Li2P2Te3S3 (Cm)

This crystal was built from AgPS3 (C2/m) by replacing 50% of the S by Te in an ordered pattern, then replacing Ag by Li.

VASP relaxed the cell in PBE, with PBE PAW potentials (Li_sv, P, S, Te), a 520 eV cutoff, Gaussian smearing of 0.02 eV.

Computing times, on virtual CPUs of a shared server
Method | k-points | One run
PBE (VASP) | 5×5×4 | 4.7 min on 1 CPU
One run is the wall time to compute the 10-atom cell from scratch, at fixed geometry with those k-points, plus any analysis of its bands, orbitals and charges, which differs between methods.

An atom moved by 1.0 Å as the cell relaxed, so its bonds may not be those that it was built with. The cell's proportions changed by 46% as it relaxed. Spin-orbit coupling is left out of the properties listed below, though the crystal holds Te. The formation energy's elemental references include orthorhombic P and the S8 molecule.

{"space_group": "Cm (No. 8)", "abc_angstrom": [10.373, 9.232, 7.355], "angles": [90, 123.53, 90], "sites": [["P", "2a", 0.6468, 0, 0.6603], ["P", "2a", 0.3277, 0, 0.2323], ["S", "2a", 0.3064, 0, 0.9421], ["Te", "2a", 0.7521, 0, 0.1908], ["S", "4b", 0.4875, 0.1675, 0.4387], ["Te", "2a", 0.0796, 0, 0.2252], ["Te", "2a", 0.8813, 0, 0.6457], ["Li", "4b", 0.0155, 0.3032, 0.1131]]}

Li has 2 S at 2.56 to 2.58 and 2 Te at 2.85 to 2.89 Å.

Method | Band gap (eV) | Formation energy (eV/atom) | Volume per atom (Å³) | Harmonic-mean electron mass (m_e)
PBE | 1.15 | −0.337 | 29.35 | 0.729

In PBE the gap is indirect; the valence edge is mainly Te p; the conduction edge is mainly S p, Te p and P s. The machine-learned potential PET-OMat-S+D3(BJ) has no result, as it relaxes the crystal to another structure.